Relaxed structures: Ti

The crystal structure of Ti was changed from fcc to bcc or hcp. The composition was held, and the atoms and the lattice relaxed within each structure's symmetry.

Ti (Fm-3m), relaxed in AM05 (SIESTA):
{"group": "Fm-3m", "cell": {"a": 4.069}, "sites": [["Ti", "4a", 0, 0, 0]]}
